Relaxed structures: RuCo2NiSi8

Biaxial strain was applied to RuCo2NiSi8 in the (001) plane. Positive strain is tensile. The atoms and the rest of the lattice relaxed, so that the only stress is the imposed one.

RuCo2NiSi8 (P4/mmm), relaxed in r2SCAN:
{"group": "P4/mmm", "cell": {"a": 5.346, "c": 5.545}, "sites": [["Co", "2e", 0, 0.5, 0.5], ["Ni", "1a", 0, 0, 0], ["Ru", "1c", 0.5, 0.5, 0], ["Si", "8r", 0.2464, 0.2464, 0.2629]]}

RuCo2NiSi8 (P4/mmm), +1% biaxial strain in the (001) plane, relaxed in r2SCAN:
{"group": "P4/mmm", "cell": {"a": 5.399, "c": 5.454}, "sites": [["Co", "2e", 0, 0.5, 0.5], ["Ni", "1a", 0, 0, 0], ["Ru", "1c", 0.5, 0.5, 0], ["Si", "8r", 0.2457, 0.2457, 0.2611]]}

RuCo2NiSi8 (P4/mmm), +1% biaxial strain in the (001) plane, relaxed in PBEsol:
{"group": "P4/mmm", "cell": {"a": 5.401, "c": 5.434}, "sites": [["Co", "2e", 0, 0.5, 0.5], ["Ni", "1a", 0, 0, 0], ["Ru", "1c", 0.5, 0.5, 0], ["Si", "8r", 0.2455, 0.2455, 0.2604]]}

RuCo2NiSi8 (P4/mmm), +2% biaxial strain in the (001) plane, relaxed in r2SCAN:
{"group": "P4/mmm", "cell": {"a": 5.453, "c": 5.373}, "sites": [["Co", "2e", 0, 0.5, 0.5], ["Ni", "1a", 0, 0, 0], ["Ru", "1c", 0.5, 0.5, 0], ["Si", "8r", 0.2449, 0.2449, 0.2593]]}

RuCo2NiSi8 (P4/mmm), +2% biaxial strain in the (001) plane, relaxed in PBEsol:
{"group": "P4/mmm", "cell": {"a": 5.454, "c": 5.356}, "sites": [["Co", "2e", 0, 0.5, 0.5], ["Ni", "1a", 0, 0, 0], ["Ru", "1c", 0.5, 0.5, 0], ["Si", "8r", 0.2449, 0.2449, 0.2589]]}

RuCo2NiSi8 (P4/mmm), +3% biaxial strain in the (001) plane, relaxed in r2SCAN:
{"group": "P4/mmm", "cell": {"a": 5.506, "c": 5.302}, "sites": [["Co", "2e", 0, 0.5, 0.5], ["Ni", "1a", 0, 0, 0], ["Ru", "1c", 0.5, 0.5, 0], ["Si", "8r", 0.2442, 0.2442, 0.2578]]}

RuCo2NiSi8 (P4/mmm), +3% biaxial strain in the (001) plane, relaxed in PBEsol:
{"group": "P4/mmm", "cell": {"a": 5.508, "c": 5.287}, "sites": [["Co", "2e", 0, 0.5, 0.5], ["Ni", "1a", 0, 0, 0], ["Ru", "1c", 0.5, 0.5, 0], ["Si", "8r", 0.2444, 0.2444, 0.2576]]}

RuCo2NiSi8 (P4/mmm), +3% biaxial strain in the (001) plane, other dimensions held, relaxed in r2SCAN:
{"group": "P4/mmm", "cell": {"a": 5.506, "c": 5.545}, "sites": [["Co", "2e", 0, 0.5, 0.5], ["Ni", "1a", 0, 0, 0], ["Ru", "1c", 0.5, 0.5, 0], ["Si", "8r", 0.2463, 0.2463, 0.2616]]}

RuCo2NiSi8 (P4/mmm), +3% biaxial strain in the (001) plane, other dimensions held, relaxed in PBEsol:
{"group": "P4/mmm", "cell": {"a": 5.508, "c": 5.528}, "sites": [["Co", "2e", 0, 0.5, 0.5], ["Ni", "1a", 0, 0, 0], ["Ru", "1c", 0.5, 0.5, 0], ["Si", "8r", 0.2461, 0.2461, 0.2608]]}
